Relaxed structures: TiHfCN

Films of TiHfCN with (11-20) faces were cut to different thicknesses. Each has the bulk's composition, and bare surfaces. The in-plane lattice was held at the bulk's, and all atoms relaxed.

The (11-20) surface of TiHfCN (R-3m), 4.7 Å film, relaxed in PBEsol:
24
Lattice="10.3068 0 0 -0.9501 5.3363 0 0 0 16.1294" pbc="T T F"
C 8.955 0.699 6.47
C 0.402 4.637 6.47
Hf 2.352 1.418 6.554
N 5.984 1.926 6.586
N 3.373 3.41 6.586
Hf 7.004 3.918 6.554
Ti -0.475 2.668 6.666
Ti 5.153 0 6.756
Ti 0 0 8.065
N 3.736 0.74 8.065
Hf 7.511 1.282 8.065
C 0.936 1.986 8.065
Ti 4.678 2.668 8.065
C 8.421 3.35 8.065
Hf 1.845 4.054 8.065
N 5.621 4.596 8.065
Ti 5.153 0 9.374
N 5.984 1.926 9.543
Ti -0.475 2.668 9.464
N 3.373 3.41 9.543
Hf 2.352 1.418 9.575
Hf 7.004 3.918 9.575
C 8.955 0.699 9.659
C 0.402 4.637 9.659

The (11-20) surface of TiHfCN (R-3m), 6.3 Å film, relaxed in PBEsol:
32
Lattice="10.3068 0 0 -0.9501 5.3363 0 0 0 17.6941" pbc="T T F"
C 8.923 0.689 6.507
C 0.433 4.647 6.507
Hf 2.349 1.348 6.566
N 5.949 1.919 6.612
N 3.407 3.417 6.612
Hf 7.007 3.988 6.566
Ti -0.475 2.668 6.722
Ti 5.153 0 6.814
Ti 0 0 7.916
Ti 4.678 2.668 7.924
N 3.764 0.718 8.016
Hf 7.498 1.319 7.997
C 0.916 1.981 7.993
C 8.441 3.356 7.993
Hf 1.859 4.017 7.997
N 5.593 4.618 8.016
C 8.916 0.687 9.701
Hf 2.334 1.349 9.697
N 6.068 1.95 9.678
N 3.289 3.386 9.678
Hf 7.023 3.987 9.697
C 0.441 4.649 9.701
Ti 5.153 0 9.77
Ti -0.475 2.668 9.778
Ti 4.678 2.668 10.88
Ti 0 0 10.972
N 3.882 0.749 11.082
Hf 7.483 1.32 11.128
Hf 1.874 4.016 11.128
N 5.474 4.587 11.082
C 0.908 1.979 11.187
C 8.448 3.358 11.187

The (11-20) surface of TiHfCN (R-3m), 7.8 Å film, relaxed in PBEsol:
40
Lattice="10.3068 0 0 -0.9501 5.3363 0 0 0 19.2588" pbc="T T F"
C 8.918 0.693 6.47
C 0.439 4.643 6.47
Hf 2.33 1.336 6.564
N 5.942 1.915 6.64
N 3.414 3.421 6.64
Hf 7.027 4 6.564
Ti -0.475 2.668 6.684
Ti 5.153 0 6.814
Ti 0 0 8.029
N 3.772 0.704 8.029
Hf 7.524 1.32 8.026
C 0.908 1.98 8.005
Ti 4.678 2.668 7.965
C 8.449 3.357 8.005
Hf 1.833 4.016 8.026
N 5.585 4.633 8.029
Ti 5.153 0 9.629
C 8.954 0.669 9.629
Hf 2.342 1.355 9.629
N 6.024 1.97 9.629
Ti -0.475 2.668 9.629
N 3.333 3.366 9.629
Hf 7.015 3.982 9.629
C 0.402 4.667 9.629
Ti 0 0 11.229
N 3.772 0.704 11.23
Hf 7.524 1.32 11.233
Hf 1.833 4.016 11.233
N 5.585 4.633 11.23
C 0.908 1.98 11.254
Ti 4.678 2.668 11.293
C 8.449 3.357 11.254
Ti 5.153 0 12.444
N 5.942 1.915 12.619
Ti -0.475 2.668 12.575
N 3.414 3.421 12.619
Hf 2.33 1.336 12.695
Hf 7.027 4 12.695
C 8.918 0.693 12.789
C 0.439 4.643 12.789
